Orthorhombic Ca2MnRu2 from first principles

This crystal was modelled from Ca2MnIr2 (Immm) by replacing Ir by Ru.

Structure relaxed by PBEsol in a DFT program.

Computing times, on virtual CPUs of a shared AMD EPYC server
Method | k-points | One run
PBEsol | 11×11×11 | 2.1 min on 1 CPU
PBEsol+DMFT (w2dynamics) | 10×10×10 | not given
One run is the wall time to compute the 5-atom cell from scratch, at fixed geometry with those k-points, plus any analysis of its bands, orbitals and charges, which differs between methods. DMFT's k-points and times are for primitive cells, which can have fewer atoms, and one run covers its bands and all the iterations of its loop.

The formation energy's elemental references include antiferromagnetic fcc Mn. The density of states is a broadened average over interpolated bands, and can be 20% or more from the value at the Fermi level itself. Bulk Ca2MnRu2 was computed with parallel spins. At its relaxed geometry under PBEsol, the lower of two antiparallel starts ends within 15 meV per magnetic atom, so the true order is left open.

The crystal is orthorhombic (Immm). Its primitive cell in JSON:
{"lattice_angstrom": [[-1.9786, 2.6154, 4.7273], [1.9786, -2.6154, 4.7273], [1.9786, 2.6154, -4.7273]], "species": ["Ca", "Ca", "Mn", "Ru", "Ru"], "fractional": [[0.2952, 0.2952, 0.0], [0.7048, 0.7048, 0.0], [0.0, 0.5, 0.5], [0.2695, 0.0, 0.2695], [0.7305, 0.0, 0.7305]]}

At 0 K, PBEsol finds no imaginary vibration at the zone centre. In PBEsol it is unstable against its elements.

Formation energy (eV/atom): PBEsol gives 0.196
Spin moment per atom (μB): PBEsol gives 0.46
Volume per atom (Å³): PBEsol gives 19.57
Bulk modulus (GPa): PBEsol gives 77
Density of states at E_F (states/eV per atom): PBEsol gives 0.92
Shear modulus (GPa): PBEsol gives 31
Debye temperature from elasticity (K): PBEsol gives 290
Highest phonon at Γ (cm⁻¹): PBEsol gives 248

It has no band gap in PBEsol, and the states at the Fermi level are mainly Ru d and Mn d. r2SCAN in a DFT program has no result, as it relaxes the crystal to another structure. The hybrid HSE06 in a DFT program has no result, as it relaxes the crystal to another structure. Dynamical mean-field theory (PBEsol+DMFT in w2dynamics; U = 6 eV and J = 0.76 eV on Mn d; U = 4.7 eV and J = 0.62 eV on Ru d) describes the paramagnet at 600 K. Such results depend on U and J. The paramagnet is a bad metal, in which d electrons of Mn scatter too strongly to form quasiparticles, so it has no mass enhancement. It has unscreened d moments of up to 2.7 μB.